CaTiH6 (R-3)

This crystal was derived from CaTiF6 (R-3) by replacing F by H.

The geometry is from PBEsol (GPAW, 600 eV cutoff) under symmetry constraints. Single-point runs followed with the hybrid HSE06 (Quantum ESPRESSO) and the hybrid LC-ωPBE (VASP).

Computing times, on virtual CPUs of a shared Intel Xeon server
Method | k-points | One run
PBEsol (GPAW) | 5×5×5 | 58 s on 2 CPUs
HSE06 (Quantum ESPRESSO) | 3×3×3 | not given
LC-ωPBE (VASP) | 3×3×3 | not given
RPA@r2SCAN (VASP) | n/a | not given
One run is the wall time to compute the 8-atom cell from scratch, at fixed geometry with those k-points, plus any analysis of its bands, orbitals and charges, which differs between methods. The RPA's time for a cell covers about twenty starts of its program, on the primitive cell and several k-meshes, which count as one run.

The cell's proportions changed by 50% as it relaxed. A machine-learned potential finds that this structure, once disturbed, distorts and gains at least 290 meV per atom. Optical values are for the mean permittivity over polarisations, from direct transitions, broadened by 0.1 eV or more, and lack excitons, local fields and phonons. They have a k-mesh of their own (10×10×10), which can leave them a few per cent off. LC-ωPBE is a long-range-corrected hybrid that was made for molecules, and leaves out a solid's screening. LC-ωPBE typically makes a semiconductor's gap 4.5 eV too wide. A review of the runs doubts the reflectance at 589 nm from PBEsol (GPAW), as the result may have an error that comes from the set-up or the analysis.

data_CaTiH6
_symmetry_space_group_name_H-M 'R-3'
_symmetry_Int_Tables_number 148
_cell_length_a 4.224
_cell_length_b 4.224
_cell_length_c 15.725
_cell_angle_alpha 90
_cell_angle_beta 90
_cell_angle_gamma 120
loop_
_atom_site_label
_atom_site_fract_x
_atom_site_fract_y
_atom_site_fract_z
H1 0.0568 0.3225 0.2442
Ca1 0 0 0
Ti1 0 0 0.5

Property | Method and value
Band gap (eV) | PBEsol gives 0.00, HSE06 gives 0.18, LC-ωPBE gives 5.16
Formation energy (eV/atom) | PBEsol gives 0.025
Volume per atom (Å³) | PBEsol gives 10.13
Reflectance at 589 nm (%) | PBEsol gives 10.5

It has no band gap in PBEsol. Local-orbital LDA in the program SIESTA disagrees on the formation energy, giving −0.164 eV/atom. LDA in the program VASP disagrees on the volume per atom, giving 9.41 Å³. r2SCAN in the program VASP has no result, as it relaxes the crystal to another structure. The machine-learned potential SevenNet-l3i5 has no result, as it relaxes the crystal to another structure.

At 0 K, PBEsol finds it unstable, with imaginary vibration at the zone centre (down to 1241i cm⁻¹). In PBEsol it is unstable against its elements. The RPA's numerical error is about 5 meV per atom in a crystal with a clear gap and 15 in one without, or at times three times that, so it doesn't resolve smaller differences. In RPA@r2SCAN (VASP), at the PBEsol geometry and so with some strain energy, this crystal's formation energy from the elements is 0.071 eV/atom.